Relaxed structures: Al4Se3S

One point defect at a time was put into Al4Se3S: Se-on-S antisite; Al vacancy (site 2 of 4). The perfect cell has 32 atoms. Its lattice was held, and the atoms relaxed.

A neutral Se-on-S antisite in Al4Se3S (P3m1), 32-atom cell, relaxed in r2SCAN+D3(BJ):
{"group": "P3m1", "cell": {"a": 7.394, "c": 16.305}, "sites": [["Al", "1a", 0, 0, 0.173], ["Al", "1a", 0, 0, 0.3306], ["Al", "1b", "1/3", "2/3", 0.6669], ["Al", "1b", "1/3", "2/3", 0.8249], ["Al", "3d", 0.0003, 0.5001, 0.1728], ["Al", "3d", 0.0005, 0.5002, 0.3305], ["Al", "3d", 0.3351, 0.1675, 0.8251], ["Al", "3d", 0.3396, 0.1698, 0.6675], ["S", "3d", 0, 0.5, 0.6068], ["Se", "1a", 0, 0, 0.5983], ["Se", "1a", 0, 0, 0.895], ["Se", "1b", "1/3", "2/3", 0.1015], ["Se", "1b", "1/3", "2/3", 0.4021], ["Se", "3d", 0.0006, 0.5003, 0.8966], ["Se", "3d", 0.3333, 0.1666, 0.1017], ["Se", "3d", 0.3338, 0.1669, 0.4015]]}

A neutral Se-on-S antisite in Al4Se3S (P3m1), 32-atom cell, relaxed in PBE+D3(BJ):
{"group": "P3m1", "cell": {"a": 7.369, "c": 16.192}, "sites": [["Al", "1a", 0, 0, 0.6666], ["Al", "1a", 0, 0, 0.8251], ["Al", "1c", "2/3", "1/3", 0.1726], ["Al", "1c", "2/3", "1/3", 0.3307], ["Al", "3d", 0.0023, 0.5011, 0.8255], ["Al", "3d", 0.0067, 0.5033, 0.6673], ["Al", "3d", 0.1663, 0.3327, 0.3306], ["Al", "3d", 0.1665, 0.333, 0.1724], ["S", "3d", 0.1666, 0.3332, 0.6045], ["Se", "1a", 0, 0, 0.0986], ["Se", "1a", 0, 0, 0.4047], ["Se", "1c", "2/3", "1/3", 0.596], ["Se", "1c", "2/3", "1/3", 0.8975], ["Se", "3d", 0.0006, 0.5003, 0.404], ["Se", "3d", 0.1663, 0.3326, 0.8995], ["Se", "3d", 0.5, 0.0001, 0.0989]]}

A neutral Al vacancy (site 2 of 4) in Al4Se3S (P3m1), 32-atom cell, spin-polarized, relaxed in r2SCAN+D3(BJ):
{"group": "P3m1", "cell": {"a": 7.394, "c": 16.305}, "sites": [["Al", "1a", 0, 0, 0.6681], ["Al", "1a", 0, 0, 0.8268], ["Al", "1c", "2/3", "1/3", 0.2548], ["Al", "3d", 0.1595, 0.3191, 0.1761], ["Al", "3d", 0.1596, 0.3192, 0.3337], ["Al", "3d", 0.5005, 0.0009, 0.6682], ["Al", "3d", 0.5006, 0.0011, 0.8266], ["S", "1c", "2/3", "1/3", 0.6074], ["S", "3d", 0.167, 0.334, 0.6082], ["Se", "1a", 0, 0, 0.0956], ["Se", "1a", 0, 0, 0.4141], ["Se", "1c", "2/3", "1/3", 0.899], ["Se", "3d", 0.167, 0.3341, 0.8979], ["Se", "3d", 0.5171, 0.0342, 0.1355], ["Se", "3d", 0.5171, 0.0343, 0.3741]]}

A neutral Al vacancy (site 2 of 4) in Al4Se3S (P3m1), 32-atom cell, spin-polarized, relaxed in PBE+D3(BJ):
{"group": "P3m1", "cell": {"a": 7.369, "c": 16.192}, "sites": [["Al", "1a", 0, 0, 0.6682], ["Al", "1a", 0, 0, 0.8275], ["Al", "1c", "2/3", "1/3", 0.2543], ["Al", "3d", 0.1583, 0.3166, 0.3335], ["Al", "3d", 0.1583, 0.3167, 0.1753], ["Al", "3d", 0.501, 0.0019, 0.6682], ["Al", "3d", 0.5012, 0.0024, 0.8274], ["S", "1c", "2/3", "1/3", 0.6045], ["S", "3d", 0.1671, 0.3342, 0.6064], ["Se", "1a", 0, 0, 0.0909], ["Se", "1a", 0, 0, 0.4179], ["Se", "1c", "2/3", "1/3", 0.903], ["Se", "3d", 0.1672, 0.3344, 0.9008], ["Se", "3d", 0.518, 0.036, 0.1333], ["Se", "3d", 0.518, 0.0361, 0.3752]]}
